Relaxed structures: TiMoTe4

Biaxial strain was applied to TiMoTe4 in the (0001) plane. Positive strain is tensile. The atoms and the rest of the lattice relaxed, so that the only stress is the imposed one.

TiMoTe4 (P-6m2), -3% biaxial strain in the (0001) plane, relaxed in rev-vdW-DF2 (Quantum ESPRESSO):
{"group": "P-6m2", "cell": {"a": 3.527, "c": 14.188}, "sites": [["Mo", "1d", "1/3", "2/3", 0.5], ["Te", "2g", 0, 0, 0.3713], ["Te", "2h", "1/3", "2/3", 0.1311], ["Ti", "1a", 0, 0, 0]]}

TiMoTe4 (P-6m2), -1.5% biaxial strain in the (0001) plane, relaxed in rev-vdW-DF2 (Quantum ESPRESSO):
{"group": "P-6m2", "cell": {"a": 3.582, "c": 14.006}, "sites": [["Mo", "1d", "1/3", "2/3", 0.5], ["Te", "2g", 0, 0, 0.3712], ["Te", "2h", "1/3", "2/3", 0.1308], ["Ti", "1a", 0, 0, 0]]}

TiMoTe4 (P-6m2), +1.5% biaxial strain in the (0001) plane, relaxed in rev-vdW-DF2 (Quantum ESPRESSO):
{"group": "P-6m2", "cell": {"a": 3.691, "c": 13.665}, "sites": [["Mo", "1d", "1/3", "2/3", 0.5], ["Te", "2g", 0, 0, 0.371], ["Te", "2h", "1/3", "2/3", 0.1306], ["Ti", "1a", 0, 0, 0]]}

TiMoTe4 (P-6m2), +3% biaxial strain in the (0001) plane, relaxed in rev-vdW-DF2 (Quantum ESPRESSO):
{"group": "P-6m2", "cell": {"a": 3.746, "c": 13.555}, "sites": [["Mo", "1d", "1/3", "2/3", 0.5], ["Te", "2g", 0, 0, 0.3713], ["Te", "2h", "1/3", "2/3", 0.1304], ["Ti", "1a", 0, 0, 0]]}

TiMoTe4 (P-6m2), +3% biaxial strain in the (0001) plane, other dimensions held, relaxed in rev-vdW-DF2 (Quantum ESPRESSO):
{"group": "P-6m2", "cell": {"a": 3.746, "c": 13.798}, "sites": [["Mo", "1d", "1/3", "2/3", 0.5], ["Te", "2g", 0, 0, 0.3733], ["Te", "2h", "1/3", "2/3", 0.1286], ["Ti", "1a", 0, 0, 0]]}
